Crystal record: C2H6IP (Pbca)

This crystal was modelled from C2H6ISb (Pbca) by replacing Sb by P.

How was it computed?
VASP relaxed the cell in HSE06+D3, with PBE PAW potentials (H, C, P, I_GW), a 520 eV cutoff, Gaussian smearing of 0.02 eV, 25% exact exchange screened at 0.2 1/Å, and energies, forces and stresses corrected to twice the k-points along each axis by r2SCAN's change. A copy was also relaxed with r2SCAN+D3(BJ) (our DFT code).

Computing times, on virtual CPUs of a shared AMD EPYC server
Method | k-points | One run
HSE06+D3 (VASP) | 3×2×1 | not given
r2SCAN+D3(BJ) (our DFT code) | 3×2×1 | 56 s on 4 CPUs
LMBJ (VASP) | 3×2×1 | not given
r2SCAN+D3(BJ)-ATM (our DFT code) | 3×2×1 | 48 s on 2 CPUs
DD-PBE0+SOC (our DFT code) | 2×1×1 | 2.5 min on 12 CPUs
One run is the wall time to compute the 80-atom cell from scratch, at fixed geometry with those k-points, plus any analysis of its bands, orbitals and charges, which differs between methods. One run of DD-PBE0+SOC (our DFT code) leaves out the run for its permittivity. Semilocal runs correct the energies, forces and stresses of HSE06+D3 (VASP) for a coarse k-mesh, and a single run's time leaves them out.

Spin-orbit coupling is left out of the properties listed below, though the crystal holds I. The formation energy's elemental references include diamond-cubic C, the I2 molecule and orthorhombic P. HSE06+D3 (VASP): In tests on layered crystals, this functional mostly had a layer's own lattice within 1%, but put the layers 2 to 3% too far apart. The HSE06+D3 k-mesh is coarse, which can put its gap about 0.05 eV off.

Where are the atoms?
The crystal is orthorhombic, Pbca (No. 61), with a = 6.469 Å, b = 11.427 Å, c = 15.247 Å. Its sites are H 8c (0.037, 0.1706, 0.0841), 8c (0.030, 0.1726, 0.4636), 8c (0.019, 0.0245, 0.1210), 8c (0.421, 0.2947, 0.0929), 8c (0.145, 0.2259, 0.3648), 8c (0.179, 0.0595, 0.0287); C 8c (0.500, 0.2106, 0.1008), 8c (0.124, 0.0890, 0.0926); P 8c (0.333, 0.1201, 0.1696); I 8c (0.477, 0.4327, 0.3395).

What does the calculation predict?
Method | Band gap (eV) | Formation energy (eV/atom) | Volume per atom (Å³) | Harmonic-mean electron mass (m_e)
HSE06+D3 | 4.05 | n/a | 14.09 | n/a
r2SCAN+D3(BJ) | 3.18 | −0.235 | 13.51 | 1.605

In HSE06+D3 the gap is nearly direct; the valence edge is mainly I p and P p. The machine-learned potential PET-OMAD-S+D3(BJ) disagrees on the volume per atom, giving 11.65 Å³. The hybrid DD-PBE0+SOC in our DFT code disagrees on the band gap, giving 5.18 eV.

What is known of its stability?
At 0 K, rVV10 in our DFT code finds no imaginary vibration at the zone centre, though the machine-learned potential PET-OMAD-S+D3(BJ) finds it unstable, with imaginary vibration at the zone centre (down to 51i cm⁻¹).